Orthorhombic Pt5Cu3 from first principles

The starting structure is a calculated one from the Alexandria database (agm003264637).

How was it computed?
We optimised the atoms and lattice with plane-wave r2SCAN, keeping the symmetry. For comparison we relaxed it with the hybrid HSE06 and PBEsol.

Computing times, on virtual CPUs of a shared AMD EPYC server
Method | k-points | One run
r2SCAN | 7×7×10 | 82 s on 1 CPU
PBEsol | 7×7×10 | 49 s on 1 CPU
r2SCAN+rVV10 | 7×7×10 | 60 s on 2 CPUs
HSE06 | 6×6×8 | 58 s on 6 CPUs
HSE12s | 6×6×8 | 62 s on 6 CPUs
One run is the wall time to compute the 8-atom cell from scratch, at fixed geometry with those k-points, plus any analysis of its bands, orbitals and charges, which differs between methods.

HSE06 tends to make a metal's bands too wide and its moments too large, so a GGA is often nearer to measurement. The density of states is a broadened average over interpolated bands, and can be 20% or more from the value at the Fermi level itself.

Where are the atoms?
The crystal is orthorhombic (Cmmm). Its primitive cell in JSON:
{"lattice_angstrom": [[3.7311, -3.8882, 0.0], [3.7311, 3.8882, 0.0], [0.0, 0.0, 3.8563]], "species": ["Cu", "Cu", "Cu", "Pt", "Pt", "Pt", "Pt", "Pt"], "fractional": [[0.5, 0.5, 0.0], [0.7511, 0.2489, 0.5], [0.2489, 0.7511, 0.5], [0.0, 0.0, 0.0], [0.0, 0.5, 0.0], [0.5, 0.0, 0.0], [0.2592, 0.2592, 0.5], [0.7408, 0.7408, 0.5]]}

What is known of its stability?
At 0 K, PBEsol finds no imaginary vibration at the zone centre.

What does the calculation predict?
Property | r2SCAN | HSE06 | PBEsol
Formation energy (eV/atom) | −0.137 | −0.157 | −0.103
Volume per atom (Å³) | 13.99 | 14.04 | 13.76
Bulk modulus (GPa) | 229 | 215 | 242
Density of states at E_F (states/eV per atom) | 0.78 | 0.62 | 0.84
Shear modulus (GPa) | 69 | 64 | 76
Debye temperature from elasticity (K) | 279 | 268 | 290

It has no band gap in r2SCAN, and the states at the Fermi level are mainly Pt d. It has none in HSE06 or HSE12s either.